Relaxed structures: K2TaNbO6

In K2TaNbO6, every Ta atom was replaced by V, Sb or Bi. Each began in the structure of K2TaNbO6, and the atoms and the lattice relaxed within its symmetry.

K2BiNbO6 (P4/mmm), held on the lattice of K2TaNbO6, relaxed in PBEsol (Quantum ESPRESSO):
{"group": "P4/mmm", "cell": {"a": 3.98, "c": 7.96}, "sites": [["Bi", "1d", 0.5, 0.5, 0.5], ["K", "2g", 0, 0, 0.2439], ["Nb", "1c", 0.5, 0.5, 0], ["O", "2e", 0, 0.5, 0.5], ["O", "2f", 0, 0.5, 0], ["O", "2h", 0.5, 0.5, 0.241]]}
